Orthorhombic Ca2HgF6 from first principles

The starting structure is a calculated one from the Alexandria database (agm005649516).

Structure relaxed by r2SCAN in our DFT code. Also run on that structure: the hybrid HSE06 (VASP). Relaxed separately: PBEsol (our DFT code) and the machine-learned potential PET-MAD-S 1.6.

Computing times, on virtual CPUs of a shared AMD EPYC server
Method | k-points | One run
r2SCAN (our DFT code) | 7×7×7 | 38 s on 1 CPU
PBEsol (our DFT code) | 7×7×7 | 33 s on 1 CPU
GLLB-SC (GPAW) | 7×7×7 | not given
DD-RSH-CAM (our DFT code) | 4×4×4 | 94 s on 1 CPU
HSE06 (VASP) | 4×4×4 | not given
HSE06+BSE (VASP) | 6×6×6 | not given
PET-MAD-S 1.6 | n/a | under 1 s on 1 CPU
One run is the wall time to compute the 9-atom cell from scratch, at fixed geometry with those k-points, plus any analysis of its bands, orbitals and charges, which differs between methods. One run of DD-RSH-CAM (our DFT code) leaves out the run for its permittivity. The time of a method with +BSE in its name includes its semilocal bands and screening, but not the run whose gap it borrows.

Spin-orbit coupling is left out of the properties listed below, though the crystal holds Hg.

data_Ca2HgF6
_symmetry_space_group_name_H-M 'Immm'
_symmetry_Int_Tables_number 71
_cell_length_a 3.866
_cell_length_b 5.486
_cell_length_c 11.646
_cell_angle_alpha 90
_cell_angle_beta 90
_cell_angle_gamma 90
loop_
_atom_site_label
_atom_site_fract_x
_atom_site_fract_y
_atom_site_fract_z
F1 0 0.243 0.5
F2 0 0.2532 0.1691
Ca1 0 0 0.3325
Hg1 0 0 0

Ca has 8 F at 2.36 Å; Hg has 8 F at 2.39 to 2.41 Å.

Property | r2SCAN | HSE06 | PBEsol | PET-MAD-S 1.6
Band gap (eV) | 3.68 | 5.08 | 3.02 | n/a
Formation energy (eV/atom) | −3.367 | n/a | −3.106 | −3.393
Volume per atom (Å³) | 13.72 | n/a | 13.62 | 13.77
Mean static permittivity | 8.3 | n/a | 9.2 | n/a
Bulk modulus (GPa) | n/a | n/a | 91 | 90
Harmonic-mean electron mass (m_e) | 0.702 | n/a | 0.671 | n/a

In r2SCAN the gap is nearly direct; the valence edge is mainly F p and Hg d. The hybrid DD-RSH-CAM in our DFT code disagrees on the band gap, giving 8.65 eV. GLLB-SC in the program GPAW disagrees on the harmonic-mean electron mass, giving 0.909 m_e. TASK in the program GPAW has no result, as it didn't converge within the allowed steps. Excitons were added by the Bethe-Salpeter equation (HSE06+BSE, in VASP), on PBEsol bands moved rigidly to the gap of HSE06. In tests, such excitons' binding energies lay up to 35% above those of published calculations. The ions are held still. In a polar crystal their screening weakens the real binding, at times severalfold if it is well under 1 eV. The equation's k-mesh and limited bands can put its refractive index 5% off, or 10% near the absorption edge. HSE06's gap is often 1 to 3 eV too narrow in a wide-gap crystal, and about 1 eV in a thin film, which puts the excitons too low by as much, and an index up to 15% too high. In HSE06+BSE, the lowest direct exciton's binding energy is 1.70 eV and the mean refractive index at 589 nm is 1.66. The binding energy counts from the smallest direct gap, and that exciton is dark or weak.

At 0 K, r2SCAN finds no imaginary vibration at the zone centre.